Relaxed structures: ZrGeO4

In ZrGeO4, one Ge atom in 8 was replaced by B, V or Fe. All runs used one cell of 48 atoms, in which the atoms and the lattice relaxed.

B substituting for Ge in ZrGeO4 (I41/a), 1 in 8, spin-polarized, relaxed in r2SCAN:
{"group": "I-4", "cell": {"a": 6.84, "c": 21.161}, "sites": [["B", "2c", 0, 0.5, 0.25], ["Ge", "2a", 0, 0, 0], ["Ge", "2b", 0, 0, 0.5], ["Ge", "2d", 0, 0.5, 0.75], ["Ge", "8g", 0.2481, 0.2515, 0.874], ["O", "8g", 0.0286, 0.7009, 0.585], ["O", "8g", 0.0297, 0.1972, 0.8324], ["O", "8g", 0.0309, 0.1926, 0.3355], ["O", "8g", 0.0325, 0.703, 0.0849], ["O", "8g", 0.0388, 0.3099, 0.2146], ["O", "8g", 0.0463, 0.7812, 0.9584], ["O", "8g", 0.0486, 0.7797, 0.4595], ["O", "8g", 0.0498, 0.2822, 0.7089], ["Zr", "4e", 0, 0, 0.2514], ["Zr", "4f", 0, 0.5, 0.5009], ["Zr", "8g", 0.2446, 0.746, 0.3738]]}

B substituting for Ge in ZrGeO4 (I41/a), 1 in 8, spin-polarized, relaxed in PBEsol:
{"group": "I-4", "cell": {"a": 6.831, "c": 21.037}, "sites": [["B", "2c", 0, 0.5, 0.25], ["Ge", "2a", 0, 0, 0], ["Ge", "2b", 0, 0, 0.5], ["Ge", "2d", 0, 0.5, 0.75], ["Ge", "8g", 0.2479, 0.2517, 0.8741], ["O", "8g", 0.0267, 0.702, 0.5845], ["O", "8g", 0.028, 0.1982, 0.8319], ["O", "8g", 0.0298, 0.1925, 0.3347], ["O", "8g", 0.0316, 0.7037, 0.0842], ["O", "8g", 0.0374, 0.3093, 0.2137], ["O", "8g", 0.0453, 0.7799, 0.9577], ["O", "8g", 0.048, 0.7783, 0.4588], ["O", "8g", 0.049, 0.2807, 0.7083], ["Zr", "4e", 0, 0, 0.2509], ["Zr", "4f", 0, 0.5, 0.5009], ["Zr", "8g", 0.2445, 0.7453, 0.3735]]}

B substituting for Ge in ZrGeO4 (I41/a), 1 in 8, spin-polarized, relaxed in r2SCAN+rVV10:
{"group": "I-4", "cell": {"a": 6.828, "c": 21.087}, "sites": [["B", "2c", 0, 0.5, 0.25], ["Ge", "2a", 0, 0, 0], ["Ge", "2b", 0, 0, 0.5], ["Ge", "2d", 0, 0.5, 0.75], ["Ge", "8g", 0.2481, 0.2516, 0.8741], ["O", "8g", 0.0284, 0.7011, 0.5848], ["O", "8g", 0.0298, 0.1973, 0.8322], ["O", "8g", 0.031, 0.1927, 0.3353], ["O", "8g", 0.0327, 0.7031, 0.0846], ["O", "8g", 0.0387, 0.3099, 0.2143], ["O", "8g", 0.0461, 0.7813, 0.9582], ["O", "8g", 0.0485, 0.7797, 0.4593], ["O", "8g", 0.0498, 0.2822, 0.7087], ["Zr", "4e", 0, 0, 0.2513], ["Zr", "4f", 0, 0.5, 0.5009], ["Zr", "8g", 0.2446, 0.7458, 0.3737]]}

V substituting for Ge in ZrGeO4 (I41/a), 1 in 8, spin-polarized, relaxed in r2SCAN:
{"group": "I-4", "cell": {"a": 6.901, "c": 21.167}, "sites": [["Ge", "2a", 0, 0, 0], ["Ge", "2b", 0, 0, 0.5], ["Ge", "2d", 0, 0.5, 0.75], ["Ge", "8g", 0.2483, 0.2495, 0.3754], ["O", "8g", 0.0303, 0.2063, 0.3337], ["O", "8g", 0.0304, 0.7026, 0.0842], ["O", "8g", 0.0305, 0.7033, 0.584], ["O", "8g", 0.0335, 0.2036, 0.8344], ["O", "8g", 0.0465, 0.7809, 0.459], ["O", "8g", 0.0472, 0.7808, 0.9593], ["O", "8g", 0.0481, 0.281, 0.7091], ["O", "8g", 0.0519, 0.2754, 0.2094], ["V", "2c", 0, 0.5, 0.25], ["Zr", "4e", 0, 0, 0.2499], ["Zr", "4f", 0, 0.5, 0.0002], ["Zr", "8g", 0.2479, 0.7506, 0.875]]}

V substituting for Ge in ZrGeO4 (I41/a), 1 in 8, spin-polarized, relaxed in PBEsol:
{"group": "I-4", "cell": {"a": 6.891, "c": 21.055}, "sites": [["Ge", "2a", 0, 0, 0], ["Ge", "2b", 0, 0, 0.5], ["Ge", "2d", 0, 0.5, 0.75], ["Ge", "8g", 0.2483, 0.2492, 0.3754], ["O", "8g", 0.0289, 0.704, 0.5834], ["O", "8g", 0.029, 0.7034, 0.0836], ["O", "8g", 0.029, 0.2066, 0.3331], ["O", "8g", 0.0322, 0.2042, 0.8337], ["O", "8g", 0.0455, 0.7794, 0.4583], ["O", "8g", 0.0464, 0.7793, 0.9587], ["O", "8g", 0.0477, 0.2795, 0.7085], ["O", "8g", 0.051, 0.2754, 0.209], ["V", "2c", 0, 0.5, 0.25], ["Zr", "4e", 0, 0, 0.2498], ["Zr", "4f", 0, 0.5, 0.0002], ["Zr", "8g", 0.2481, 0.7508, 0.8749]]}

V substituting for Ge in ZrGeO4 (I41/a), 1 in 8, spin-polarized, relaxed in r2SCAN+rVV10:
{"group": "I-4", "cell": {"a": 6.889, "c": 21.092}, "sites": [["Ge", "2a", 0, 0, 0], ["Ge", "2b", 0, 0, 0.5], ["Ge", "2d", 0, 0.5, 0.75], ["Ge", "8g", 0.2483, 0.2495, 0.3754], ["O", "8g", 0.0303, 0.2066, 0.3335], ["O", "8g", 0.0304, 0.7027, 0.084], ["O", "8g", 0.0306, 0.7035, 0.5838], ["O", "8g", 0.0335, 0.2037, 0.8342], ["O", "8g", 0.0463, 0.7809, 0.4588], ["O", "8g", 0.0471, 0.7808, 0.9591], ["O", "8g", 0.0479, 0.281, 0.7089], ["O", "8g", 0.0518, 0.2754, 0.2092], ["V", "2c", 0, 0.5, 0.25], ["Zr", "4e", 0, 0, 0.2498], ["Zr", "4f", 0, 0.5, 0.0002], ["Zr", "8g", 0.2479, 0.7506, 0.875]]}

Fe substituting for Ge in ZrGeO4 (I41/a), 1 in 8, spin-polarized, relaxed in r2SCAN:
{"group": "I-4", "cell": {"a": 6.907, "c": 21.149}, "sites": [["Fe", "2c", 0, 0.5, 0.25], ["Ge", "2a", 0, 0, 0], ["Ge", "2b", 0, 0, 0.5], ["Ge", "2d", 0, 0.5, 0.75], ["Ge", "8g", 0.2488, 0.249, 0.3753], ["O", "8g", 0.0288, 0.2035, 0.3352], ["O", "8g", 0.0296, 0.7025, 0.0851], ["O", "8g", 0.0305, 0.7022, 0.5838], ["O", "8g", 0.0339, 0.2023, 0.834], ["O", "8g", 0.0455, 0.2821, 0.7084], ["O", "8g", 0.0471, 0.7808, 0.4592], ["O", "8g", 0.0471, 0.7807, 0.9594], ["O", "8g", 0.0556, 0.2739, 0.2124], ["Zr", "4e", 0, 0, 0.2511], ["Zr", "4f", 0, 0.5, 0.0005], ["Zr", "8g", 0.2476, 0.7491, 0.8747]]}

Fe substituting for Ge in ZrGeO4 (I41/a), 1 in 8, spin-polarized, relaxed in PBEsol:
{"group": "I-4", "cell": {"a": 6.898, "c": 21.029}, "sites": [["Fe", "2c", 0, 0.5, 0.25], ["Ge", "2a", 0, 0, 0], ["Ge", "2b", 0, 0, 0.5], ["Ge", "2d", 0, 0.5, 0.75], ["Ge", "8g", 0.2484, 0.7512, 0.6246], ["O", "8g", 0.0274, 0.2032, 0.3347], ["O", "8g", 0.0284, 0.7032, 0.0846], ["O", "8g", 0.0287, 0.7028, 0.5832], ["O", "8g", 0.0329, 0.2027, 0.8332], ["O", "8g", 0.0449, 0.2808, 0.7078], ["O", "8g", 0.0462, 0.7793, 0.9588], ["O", "8g", 0.0462, 0.7793, 0.4586], ["O", "8g", 0.0555, 0.2739, 0.2122], ["Zr", "4e", 0, 0, 0.251], ["Zr", "4f", 0, 0.5, 0.0006], ["Zr", "8g", 0.2478, 0.7494, 0.8746]]}

Fe substituting for Ge in ZrGeO4 (I41/a), 1 in 8, spin-polarized, relaxed in r2SCAN+rVV10:
{"group": "I-4", "cell": {"a": 6.895, "c": 21.073}, "sites": [["Fe", "2c", 0, 0.5, 0.25], ["Ge", "2a", 0, 0, 0], ["Ge", "2b", 0, 0, 0.5], ["Ge", "2d", 0, 0.5, 0.75], ["Ge", "8g", 0.2487, 0.2489, 0.3753], ["O", "8g", 0.0288, 0.2037, 0.335], ["O", "8g", 0.0296, 0.7026, 0.0849], ["O", "8g", 0.0305, 0.7024, 0.5836], ["O", "8g", 0.0341, 0.2023, 0.8337], ["O", "8g", 0.0452, 0.2821, 0.7082], ["O", "8g", 0.0469, 0.7808, 0.459], ["O", "8g", 0.047, 0.7806, 0.9592], ["O", "8g", 0.0557, 0.2739, 0.2121], ["Zr", "4e", 0, 0, 0.251], ["Zr", "4f", 0, 0.5, 0.0006], ["Zr", "8g", 0.2476, 0.7491, 0.8747]]}
